Relaxed structures: Ge2PtS2Te2

One point defect at a time was put into a sheet of Ge2PtS2Te2: Ge vacancy; Pt vacancy; Ge-on-Pt antisite. The perfect cell has 35 atoms. Its lattice was held, and the atoms relaxed.

A sheet of Ge2PtS2Te2, relaxed in r2SCAN:
35
Lattice="8.3365 -7.0082 0 2.5762 10.5818 0 0 0 18.9381" pbc="T T F"
S 4.714 -2.351 6.477
S 3.562 1.167 6.477
S 9.595 1.194 6.477
S 2.41 4.685 6.477
S 8.443 4.712 6.477
Te 8.811 -4.905 7.918
Ge 5.33 -4.098 7.894
Te 7.659 -1.387 7.918
Ge 4.178 -0.58 7.894
Te 6.506 2.131 7.918
Ge 3.026 2.938 7.894
Ge 9.058 2.966 7.894
Te 5.354 5.649 7.918
Ge 1.874 6.456 7.894
Te 4.202 9.167 7.918
Pt 7.184 -3.49 9.469
Pt 0 0 9.469
Pt 6.032 0.028 9.469
Pt 4.88 3.546 9.469
Pt 3.728 7.064 9.469
Te 6.71 -5.593 11.02
Ge 9.039 -2.883 11.045
Te 5.558 -2.075 11.02
Ge 1.855 0.607 11.045
Ge 7.887 0.635 11.045
Te 4.406 1.443 11.02
Ge 6.735 4.153 11.045
Te 3.254 4.961 11.02
Ge 5.583 7.671 11.045
Te 2.102 8.479 11.02
S 2.47 -1.139 12.462
S 8.502 -1.111 12.462
S 1.318 2.379 12.462
S 7.35 2.407 12.462
S 6.198 5.925 12.462

A sheet of Ge2PtS2Te2, relaxed in PBEsol:
35
Lattice="8.2723 -7.0281 0 2.5128 10.5599 0 0 0 18.9381" pbc="T T F"
S 4.64 -2.375 6.534
S 3.488 1.142 6.534
S 9.457 1.149 6.534
S 2.336 4.66 6.534
S 8.305 4.667 6.534
Te 8.672 -4.95 7.89
Te 7.52 -1.432 7.89
Te 6.368 2.085 7.89
Te 5.216 5.603 7.89
Te 4.064 9.121 7.89
Ge 5.239 -4.127 7.962
Ge 4.087 -0.609 7.962
Ge 2.935 2.908 7.962
Ge 8.903 2.916 7.962
Ge 1.783 6.426 7.962
Pt 7.12 -3.51 9.469
Pt 0 0 9.469
Pt 5.969 0.007 9.469
Pt 4.817 3.525 9.469
Pt 3.665 7.042 9.469
Te 6.721 -5.589 11.048
Ge 9.002 -2.894 10.976
Te 5.569 -2.071 11.048
Ge 1.882 0.616 10.976
Ge 7.85 0.623 10.976
Te 4.417 1.446 11.048
Ge 6.698 4.141 10.976
Te 3.265 4.964 11.048
Ge 5.546 7.659 10.976
Te 2.113 8.482 11.048
S 2.48 -1.135 12.405
S 8.449 -1.128 12.405
S 1.328 2.382 12.405
S 7.297 2.39 12.405
S 6.145 5.907 12.405

A sheet of Ge2PtS2Te2, relaxed in HSE06:
35
Lattice="8.2855 -7.0008 0 2.5395 10.5457 0 0 0 18.9381" pbc="T T F"
S 4.668 -2.357 6.481
S 3.519 1.152 6.481
S 9.506 1.17 6.481
S 2.37 4.662 6.481
S 8.357 4.679 6.481
Te 8.749 -4.906 7.929
Ge 5.297 -4.094 7.891
Te 7.6 -1.397 7.929
Ge 4.148 -0.584 7.891
Te 6.451 2.112 7.929
Ge 2.999 2.925 7.891
Ge 8.986 2.943 7.891
Te 5.301 5.622 7.929
Ge 1.85 6.434 7.891
Te 4.152 9.131 7.929
Pt 7.136 -3.492 9.469
Pt 0 0 9.469
Pt 5.987 0.018 9.469
Pt 4.838 3.527 9.469
Pt 3.689 7.036 9.469
Te 6.673 -5.586 11.009
Ge 8.975 -2.889 11.048
Te 5.524 -2.077 11.009
Ge 1.839 0.602 11.048
Ge 7.826 0.62 11.048
Te 4.374 1.432 11.009
Ge 6.677 4.129 11.048
Te 3.225 4.942 11.009
Ge 5.528 7.639 11.048
Te 2.076 8.451 11.009
S 2.468 -1.135 12.457
S 8.455 -1.117 12.457
S 1.319 2.375 12.457
S 7.306 2.393 12.457
S 6.157 5.902 12.457

A neutral Ge vacancy in a sheet of Ge2PtS2Te2, 35-atom cell, spin-polarized, relaxed in r2SCAN:
34
Lattice="8.3365 -7.0082 0 2.5762 10.5818 0 0 0 18.9381" pbc="T T F"
S 4.851 -2.415 6.446
S 3.427 1.122 6.384
S 2.483 4.816 6.446
S 9.547 1.267 6.637
S 8.447 4.625 6.637
Te 8.797 -4.872 7.85
Ge 4.128 -0.628 7.77
Te 6.37 2.086 7.796
Ge 2.957 2.948 7.77
Te 4.211 9.132 7.85
Te 7.655 -1.363 7.861
Te 5.366 5.627 7.861
Ge 5.361 -4.136 7.952
Ge 1.876 6.506 7.952
Ge 8.975 2.939 8.234
Pt 5.909 0.002 9.356
Pt 4.766 3.494 9.356
Pt 7.267 -3.431 9.48
Pt 0.298 0.098 9.45
Pt 3.83 7.065 9.48
Te 3.945 1.292 10.643
Ge 9.005 -2.62 11.031
Te 5.559 -2.085 11.028
Te 3.249 4.97 11.028
Ge 5.711 7.439 11.031
Ge 7.463 0.655 11.131
Ge 6.405 3.886 11.131
Te 7.418 -5.448 11.22
Te 2.758 8.781 11.22
S 8.593 -0.763 12.38
S 6.477 5.698 12.38
S 2.26 -1.73 12.544
S 7.473 2.447 12.479
S 0.799 2.732 12.544

A neutral Ge vacancy in a sheet of Ge2PtS2Te2, 35-atom cell, spin-polarized, relaxed in PBEsol:
34
Lattice="8.2723 -7.0281 0 2.5128 10.5599 0 0 0 18.9381" pbc="T T F"
S 3.4 1.113 6.445
S 4.704 -2.472 6.597
S 2.331 4.776 6.597
S 9.398 1.238 6.836
S 8.31 4.561 6.836
Te 6.222 2.037 7.702
Te 8.561 -4.977 7.85
Te 7.453 -1.432 7.834
Te 5.162 5.563 7.834
Te 3.959 9.077 7.85
Ge 3.953 -0.657 7.88
Ge 2.799 2.867 7.88
Ge 5.19 -4.187 8.161
Ge 1.708 6.446 8.161
Ge 8.73 2.859 8.455
Pt 5.839 0.012 9.351
Pt 4.715 3.444 9.351
Pt 7.19 -3.443 9.512
Pt 0.208 0.068 9.531
Pt 3.761 7.029 9.512
Te 3.852 1.262 10.575
Ge 7.854 0.795 10.721
Ge 6.803 4.005 10.721
Ge 9.06 -2.633 10.938
Ge 5.747 7.482 10.938
Te 5.656 -1.963 11.095
Te 3.4 4.928 11.095
Te 7.289 -5.415 11.274
Te 2.674 8.677 11.274
S 8.505 -0.819 12.224
S 7.411 2.427 12.242
S 6.374 5.691 12.224
S 2.344 -1.627 12.433
S 0.928 2.698 12.433

A neutral Pt vacancy in a sheet of Ge2PtS2Te2, 35-atom cell, relaxed in r2SCAN:
34
Lattice="8.3365 -7.0082 0 2.5762 10.5818 0 0 0 18.9381" pbc="T T F"
S 4.776 -2.385 6.383
S 3.604 1.18 6.429
S 2.441 4.748 6.383
S 9.676 1.361 6.636
S 8.607 4.626 6.636
Ge 5.399 -4.104 7.849
Ge 4.3 -0.607 7.785
Ge 3.108 3.033 7.785
Ge 1.926 6.503 7.849
Te 7.73 -1.398 7.936
Te 5.406 5.7 7.936
Te 6.483 2.123 7.958
Ge 8.963 2.935 8.266
Te 1.779 -1.181 8.387
Te 0.736 2.005 8.387
Pt 7.187 -3.499 9.469
Pt 6.043 -0.004 9.469
Pt 4.87 3.577 9.469
Pt 3.725 7.073 9.469
Te 10.177 1.569 10.551
Te 9.133 4.755 10.551
Ge 1.95 0.639 10.672
Te 5.507 -2.126 11.002
Te 4.43 1.451 10.98
Te 3.182 4.972 11.002
Ge 8.987 -2.929 11.09
Ge 5.514 7.678 11.09
Ge 7.804 0.54 11.153
Ge 6.612 4.181 11.153
S 2.306 -1.052 12.303
S 1.237 2.212 12.303
S 7.309 2.394 12.509
S 8.472 -1.175 12.555
S 6.136 5.958 12.555

A neutral Pt vacancy in a sheet of Ge2PtS2Te2, 35-atom cell, relaxed in PBEsol:
34
Lattice="8.2723 -7.0281 0 2.5128 10.5599 0 0 0 18.9381" pbc="T T F"
S 4.719 -2.409 6.418
S 2.38 4.734 6.418
S 3.561 1.166 6.458
S 9.513 1.317 6.696
S 8.449 4.565 6.696
Ge 4.237 -0.626 7.819
Ge 3.046 3.011 7.819
Ge 5.318 -4.129 7.901
Te 7.61 -1.441 7.918
Te 5.284 5.663 7.918
Ge 1.845 6.475 7.901
Te 6.403 2.097 7.968
Te 1.704 -1.194 8.345
Te 0.668 1.971 8.345
Ge 8.876 2.907 8.358
Pt 7.125 -3.523 9.469
Pt 5.98 -0.027 9.469
Pt 4.805 3.559 9.469
Pt 3.66 7.055 9.469
Ge 1.909 0.625 10.58
Te 10.117 1.561 10.594
Te 9.081 4.726 10.594
Ge 8.94 -2.943 11.038
Te 5.501 -2.131 11.02
Te 4.382 1.435 10.97
Te 3.175 4.972 11.02
Ge 5.467 7.661 11.038
Ge 7.739 0.521 11.119
Ge 6.548 4.158 11.119
S 2.336 -1.033 12.242
S 1.272 2.215 12.242
S 8.405 -1.202 12.52
S 7.224 2.366 12.48
S 6.066 5.941 12.52

A neutral Pt vacancy in a sheet of Ge2PtS2Te2, 35-atom cell, relaxed in HSE06:
34
Lattice="8.2855 -7.0008 0 2.5395 10.5457 0 0 0 18.9381" pbc="T T F"
S 4.726 -2.389 6.391
S 3.562 1.166 6.434
S 2.398 4.722 6.391
S 9.595 1.343 6.642
S 8.531 4.592 6.642
Ge 5.363 -4.103 7.847
Ge 4.267 -0.61 7.783
Ge 3.079 3.016 7.783
Ge 1.897 6.481 7.847
Te 7.666 -1.407 7.944
Te 5.349 5.669 7.944
Te 6.427 2.105 7.972
Ge 8.898 2.914 8.265
Te 1.762 -1.175 8.416
Te 0.726 1.99 8.416
Pt 7.138 -3.497 9.469
Pt 5.997 -0.013 9.469
Pt 4.828 3.558 9.469
Pt 3.687 7.042 9.469
Te 10.099 1.555 10.522
Te 9.063 4.72 10.522
Ge 1.927 0.631 10.673
Te 5.476 -2.124 10.995
Te 4.398 1.44 10.966
Te 3.159 4.951 10.995
Ge 8.928 -2.936 11.091
Ge 5.462 7.648 11.091
Ge 7.746 0.529 11.155
Ge 6.558 4.155 11.155
S 2.294 -1.047 12.296
S 1.23 2.201 12.296
S 8.427 -1.177 12.547
S 7.263 2.378 12.504
S 6.099 5.934 12.547

A neutral Ge-on-Pt antisite in a sheet of Ge2PtS2Te2, 35-atom cell, relaxed in r2SCAN:
35
Lattice="8.3365 -7.0082 0 2.5762 10.5818 0 0 0 18.9381" pbc="T T F"
S 4.813 -2.355 6.427
S 3.636 1.191 6.424
S 2.488 4.746 6.427
S 9.619 1.201 6.462
S 8.466 4.721 6.462
Ge 4.222 -0.583 7.832
Ge 3.06 2.967 7.832
Te 8.849 -4.842 7.854
Ge 5.348 -4.091 7.883
Te 7.68 -1.405 7.923
Te 6.483 2.123 7.935
Ge 9.012 2.951 7.856
Te 5.361 5.676 7.923
Ge 1.892 6.462 7.883
Te 4.271 9.138 7.854
Pt 7.189 -3.503 9.469
Ge 0 0 9.469
Pt 6.037 0.012 9.469
Pt 4.875 3.561 9.469
Pt 3.724 7.077 9.469
Te 5.552 -2.102 11.015
Te 4.43 1.451 11.003
Te 3.233 4.979 11.015
Te 6.642 -5.565 11.084
Ge 9.02 -2.888 11.055
Ge 1.9 0.622 11.082
Ge 7.853 0.606 11.106
Ge 6.69 4.156 11.106
Ge 5.565 7.664 11.055
Te 2.064 8.416 11.084
S 8.425 -1.172 12.511
S 2.447 -1.147 12.476
S 1.294 2.372 12.476
S 7.277 2.383 12.515
S 6.1 5.928 12.511

A neutral Ge-on-Pt antisite in a sheet of Ge2PtS2Te2, 35-atom cell, relaxed in PBEsol:
35
Lattice="8.2723 -7.0281 0 2.5128 10.5599 0 0 0 18.9381" pbc="T T F"
S 4.733 -2.377 6.508
S 3.568 1.169 6.493
S 2.41 4.717 6.508
S 9.495 1.174 6.562
S 8.35 4.67 6.562
Te 8.675 -4.885 7.792
Te 4.105 9.07 7.792
Te 7.52 -1.457 7.882
Ge 4.102 -0.616 7.925
Te 6.31 2.066 7.88
Ge 2.943 2.923 7.925
Te 5.201 5.623 7.882
Ge 5.233 -4.125 7.979
Ge 8.82 2.888 7.985
Ge 1.779 6.421 7.979
Pt 7.125 -3.525 9.469
Ge 0 0 9.469
Pt 5.973 -0.007 9.469
Pt 4.812 3.539 9.469
Pt 3.66 7.057 9.469
Ge 9.006 -2.889 10.959
Ge 1.965 0.643 10.953
Ge 7.842 0.609 11.013
Ge 6.683 4.148 11.013
Ge 5.552 7.657 10.959
Te 6.68 -5.538 11.147
Te 5.584 -2.091 11.056
Te 4.475 1.466 11.058
Te 3.266 4.989 11.056
Te 2.11 8.417 11.147
S 8.375 -1.185 12.43
S 2.435 -1.138 12.376
S 1.291 2.358 12.376
S 7.217 2.363 12.445
S 6.052 5.909 12.43

A neutral Ge-on-Pt antisite in a sheet of Ge2PtS2Te2, 35-atom cell, relaxed in HSE06:
35
Lattice="8.2855 -7.0008 0 2.5395 10.5457 0 0 0 18.9381" pbc="T T F"
S 4.772 -2.359 6.428
S 3.595 1.177 6.426
S 2.452 4.724 6.428
S 9.527 1.173 6.465
S 8.375 4.689 6.465
Ge 4.195 -0.588 7.825
Ge 8.944 2.929 7.849
Ge 3.035 2.955 7.825
Te 8.789 -4.844 7.865
Ge 5.315 -4.085 7.879
Te 7.623 -1.418 7.935
Te 6.429 2.105 7.949
Te 5.308 5.652 7.935
Ge 1.869 6.438 7.879
Te 4.221 9.104 7.865
Pt 7.141 -3.507 9.469
Ge 0 0 9.469
Pt 5.993 0.001 9.469
Pt 4.832 3.544 9.469
Pt 3.684 7.052 9.469
Te 5.517 -2.107 11.003
Te 4.396 1.44 10.989
Te 3.202 4.963 11.003
Te 6.604 -5.56 11.073
Ge 8.956 -2.893 11.06
Ge 1.881 0.616 11.089
Ge 7.79 0.589 11.113
Ge 6.63 4.132 11.113
Ge 5.51 7.63 11.06
Te 2.036 8.389 11.073
S 8.373 -1.179 12.51
S 2.45 -1.145 12.473
S 1.298 2.372 12.473
S 7.23 2.368 12.512
S 6.053 5.903 12.51
